Computed properties of Mg2ScPd2 (C2/m)

The starting structure is a calculated one from the Alexandria database (agm003388954).

We optimised the atoms and lattice with plane-wave PBEsol in our DFT code, keeping the symmetry. For comparison we relaxed it with the hybrid HSE06 (our DFT code).

Computing times, on virtual CPUs of a shared AMD EPYC server
Method | k-points | One run
PBEsol (our DFT code) | 9×9×7 | 40 s on 1 CPU
r2SCAN (our DFT code) | 9×9×7 | 97 s on 1 CPU
HSE03 (our DFT code) | 7×7×6 | 91 s on 2 CPUs
HSE06 (our DFT code) | 7×7×6 | 94 s on 2 CPUs
One run is the wall time to compute the 5-atom cell from scratch, at fixed geometry with those k-points, plus any analysis of its bands, orbitals and charges, which differs between methods.

The relaxed crystal lies within 0.1 Å of the higher symmetry R-3m. In a test of crystals so near a higher symmetry, about one in twenty had stopped over 1 meV per atom short of its minimum. The plasma energy is the unscreened one, from the bands' slopes on the Fermi surface, which was sampled on a fine grid of its own, and not on the k-mesh. It is not the plasmon's energy, which is shifted by transitions between bands. Among metals that have been measured, Drude fits to optical data mostly come within 10% of such values for simple and noble metals. They are up to about 40% lower for transition metals and their compounds, and lower still for strongly correlated ones. The mean over directions is a root mean square. The resistivity is only the part that phonons cause in a perfect, ordered crystal, by the Boltzmann equation with harmonic phonons and no thermal expansion. In tests, half of 74 compounds measured 1.1 to 2 times r2SCAN's value, or 1.2 to 2.1 times PBEsol's, in part from their defects. A quarter measured more, carbides often several times as much, and a few about a third less than was computed. The mean over directions is the inverse of the mean conductivity, and is near a polycrystal's value. HSE06 tends to make a metal's bands too wide and its moments too large, so a GGA is often nearer to measurement.

The crystal is monoclinic (C2/m). Its primitive cell in extended XYZ format, in Å:
5
Lattice="3.9232 -2.2735 0.1977 3.9232 2.2735 0.1977 -2.8327 0 4.6956" pbc="T T T"
Mg -0.135 0 3.097
Mg 5.149 0 1.994
Sc 0 0 0
Pd 2.568 0 1.118
Pd 2.446 0 3.973

At 0 K, PBEsol finds almost no stiffness against one strain.

Property | PBEsol | HSE06
Formation energy (eV/atom) | −0.609 | −0.737
Volume per atom (Å³) | 17.26 | 17.71
Resistivity from phonons at 300 K (mean over directions), in μΩ cm | 17.3 | n/a
Drude plasma energy (mean over directions), in eV | 4.02 | n/a

It has no band gap in PBEsol. It has none in HSE03 or HSE06 either. r2SCAN-L in the program VASP has no result, as it relaxes the crystal to another structure.